Monoclinic Fe6Co2PtNi3 from first principles

The starting structure is that of CoFe (Pm-3m), with 1/2 of the Co replaced by Ni and 1/6 of the Co replaced by Pt in one ordered arrangement.

We optimised the atoms and lattice with plane-wave PBE in VASP, keeping the symmetry. For comparison we relaxed it with the machine-learned potential SevenNet-0.

Computing times, on virtual CPUs of a shared server
Method | k-points | One run
PBE (VASP) | 6×10×5 | 3.5 min on 12 CPUs
SevenNet-0 | n/a | under 1 s on 1 CPU
One run is the wall time to compute the 12-atom cell from scratch, at fixed geometry with those k-points, plus any analysis of its bands, orbitals and charges, which differs between methods.

The density of states is a broadened average over interpolated bands, and can be 20% or more from the value at the Fermi level itself. The spins were started parallel, and another order may lie lower. The k-mesh alone can make changes of about 3% in the density of states, so its trend here is hardly resolved.

data_Fe6Co2PtNi3
_symmetry_space_group_name_H-M 'Pm'
_symmetry_Int_Tables_number 6
_cell_length_a 5.764
_cell_length_b 3.573
_cell_length_c 7.225
_cell_angle_alpha 90
_cell_angle_beta 108.07
_cell_angle_gamma 90
loop_
_atom_site_label
_atom_site_fract_x
_atom_site_fract_y
_atom_site_fract_z
Fe1 0.0032 0 0.9995
Fe2 0.6666 0 0.6797
Fe3 0.3301 0 0.8339
Fe4 0.3225 0 0.3292
Fe5 0.0122 0 0.5056
Fe6 0.6656 0 0.1524
Co1 0.6628 0.5 0.9157
Co2 0.0069 0.5 0.7569
Ni1 0.3302 0.5 0.5848
Ni2 0.0044 0.5 0.2469
Ni3 0.3283 0.5 0.0797
Pt1 0.6672 0.5 0.4158

Property | Method and value
Formation energy (eV/atom) | PBE gives −0.053, SevenNet-0 gives −0.065
Spin moment per atom (μB) | PBE gives 1.77
Volume per atom (Å³) | PBE gives 11.79, SevenNet-0 gives 11.76
Bulk modulus (GPa) | SevenNet-0 gives 173
Density of states within 0.4 eV of E_F (states/eV per atom) | PBE gives 0.95

It has no band gap in PBE, and the states at the Fermi level are mainly Fe d and Co d.

At 0 K, SevenNet-0 finds no imaginary vibration in a supercell of 48 atoms.